Computed properties of MgHg4SeTe4 (Imm2)

MgHg4SeTe4 was derived from MgZn4SeTe4 (Imm2; itself made from ZnTe by substitution) by replacing Zn by Hg.

Method
The geometry is from r2SCAN (our DFT code, 500 eV cutoff) under symmetry constraints. Values from PBEsol (our DFT code) follow a separate relaxation.

Computing times, on virtual CPUs of a shared AMD EPYC server
Method | k-points | One run
r2SCAN (our DFT code) | 6×6×6 | 3 min on 1 CPU
PBEsol (our DFT code) | 6×6×6 | 1.8 min on 1 CPU
HSE06 (our DFT code) | 3×3×3 | 1.9 min on 2 CPUs
B3PW91 (VASP) | 3×3×3 | not given
One run is the wall time to compute the 10-atom cell from scratch, at fixed geometry with those k-points, plus any analysis of its bands, orbitals and charges, which differs between methods.

Spin-orbit coupling is left out of the properties listed below, though the crystal holds Hg and Te. For the thermal conductivity, force constants were fitted to randomly displaced supercells, with k-meshes of their own, for the phonons' Boltzmann equation with three-phonon, four-phonon and isotope scattering. The crystal is perfect, ordered and at its 0 K volume, and conduction and scattering by electrons are left out. With PBEsol, half of about 90 measured crystals came within a fifth and nine in ten within a factor of 1.7, not counting the softest and most anharmonic, for which no value is given. Heat that tunnels between modes is added, by Wigner's formula. Where a gap was too narrow for Born charges, long-range dipole forces are left out, which in tests changed a value by up to about 10%. Where vibrations are sensitive to thermal motion, as here, PBEsol has typically come out a sixth too low. A random alloy can conduct several times less than an ordered one, and tens of times less if its masses differ widely.

Structure
The crystal is orthorhombic, Imm2 (No. 44), with a = 4.597 Å, b = 4.599 Å, c = 32.082 Å. Its sites are Mg 2a (0, 0, 0.2970); Hg 2a (0, 0, 0.8988), 2a (0, 0, 0.6960), 2a (0, 0, 0.1057), 2a (0, 0, 0.5025); Se 2b (0, 1/2, 0.1508); Te 2b (0, 1/2, 0.3465), 2b (1/2, 0, 0.2477), 2b (1/2, 0, 0.0543), 2b (1/2, 0, 0.4506).

Stability
At 0 K, r2SCAN finds no imaginary vibration at the zone centre.

Properties
Method | Band gap (eV) | Formation energy (eV/atom) | Volume per atom (Å³) | Mean lattice thermal conductivity at 300 K (W/(m K))
r2SCAN | 0.03 | −0.370 | 33.91 | n/a
PBEsol | 0.00 | −0.282 | 33.09 | 0.63

The r2SCAN gap is so narrow that the bands may be crossed or inverted. In VASP, PBEsol gives a mean lattice thermal conductivity at 300 K of 0.75 W/(m K) (while in our DFT code it gives 0.63 W/(m K)). The hybrid B3PW91 in the program VASP disagrees on the band gap, giving 0.53 eV. The hybrid HSE06 in our DFT code disagrees on the band gap, giving 0.40 eV.